Relaxed structures: SrO4

Superlattices of SrO4 and BaO4 were built with (100) interfaces. Each has n planes of Sr and then n of Ba, and n was varied. Each stands free: its atoms and lattice relaxed, so the two kinds of layer share one in-plane lattice. The two pure crystals are given unstrained, in the same structure.

BaSrO8 (P2/m), 2 + 2 superlattice, relaxed in PBEsol (VASP) (doubtful: the cells may differ in a second way, such as a distortion that only some of them made, so their differences needn't come from the stated change):
{"group": "P2/m", "cell": {"a": 6.502, "b": 3.593, "c": 14.322, "beta": 96.29}, "sites": [["Ba", "2m", 0.0218, 0, 0.3711], ["O", "2m", 0.4254, 0, 0.8815], ["O", "2m", 0.4328, 0, 0.7049], ["O", "2m", 0.4415, 0, 0.3561], ["O", "2m", 0.4482, 0, 0.1787], ["O", "2n", 0.1113, 0.5, 0.7646], ["O", "2n", 0.1133, 0.5, 0.5102], ["O", "2n", 0.1134, 0.5, 0.2362], ["O", "2n", 0.1136, 0.5, 0.0091], ["Sr", "2m", 0.0219, 0, 0.8816]]}
